Crystal record: Zr8NiPtGa2 (P422)

Zr8NiPtGa2 was built from Zr4NiGa (P4/mcc) by replacing 50% of the Ni by Cu in an ordered pattern, then replacing Cu by Pt.

How was it computed?
The geometry is from r2SCAN (our DFT code, 500 eV cutoff) under symmetry constraints. Values from the hybrid HSE06 (our DFT code), PBEsol (our DFT code) and the machine-learned potential MACE-MPA-0 follow a separate relaxation.

Computing times, on virtual CPUs of a shared Intel Xeon server
Method | k-points | One run
r2SCAN (our DFT code) | 5×5×6 | 3.2 min on 1 CPU
PBEsol (our DFT code) | 5×5×6 | 98 s on 1 CPU
v2-sregTM (VASP) | 5×5×6 | not given
r2SCAN (our DFT code, second run) | 5×5×6 | 1.9 min on 1 CPU
HSE06 (our DFT code) | 5×5×6 | 2.5 min on 8 CPUs
MACE-MPA-0 | n/a | under 1 s on 1 CPU
One run is the wall time to compute the 12-atom cell from scratch, at fixed geometry with those k-points, plus any analysis of its bands, orbitals and charges, which differs between methods.

The properties listed below are for a state with no moment on Ni. HSE06 tends to make a metal's bands too wide and its moments too large, so a GGA is often nearer to measurement. The density of states is a broadened average over interpolated bands, and can be 20% or more from the value at the Fermi level itself.

Where are the atoms?
data_Zr8NiPtGa2
_symmetry_space_group_name_H-M 'P422'
_symmetry_Int_Tables_number 89
_cell_length_a 6.674
_cell_length_b 6.674
_cell_length_c 5.36
_cell_angle_alpha 90
_cell_angle_beta 90
_cell_angle_gamma 90
loop_
_atom_site_label
_atom_site_fract_x
_atom_site_fract_y
_atom_site_fract_z
Pt1 0 0 0
Ni1 0 0 0.5
Ga1 0.5 0.5 0
Ga2 0.5 0.5 0.5
Zr1 0.3372 0.154 0.2567

What does the calculation predict?
Property | r2SCAN | HSE06 | PBEsol | MACE-MPA-0
Formation energy (eV/atom) | −0.544 | −0.526 | −0.524 | −0.501
Volume per atom (Å³) | 19.90 | 19.85 | 19.27 | 20.07
Bulk modulus (GPa) | 122 | n/a | 126 | 111
Density of states within 0.4 eV of E_F (states/eV per atom) | 1.14 | 0.90 | 1.21 | n/a
Shear modulus (GPa) | 22 | n/a | 27 | 37
Debye temperature from elasticity (K) | 211 | n/a | 230 | 271
Highest phonon at Γ (cm⁻¹) | n/a | n/a | 235 | 191

It has no band gap in r2SCAN, and the states at the Fermi level are mainly Zr d. It has none in HSE06 either.

What is known of its stability?
At 0 K, PBEsol finds no imaginary vibration at the zone centre.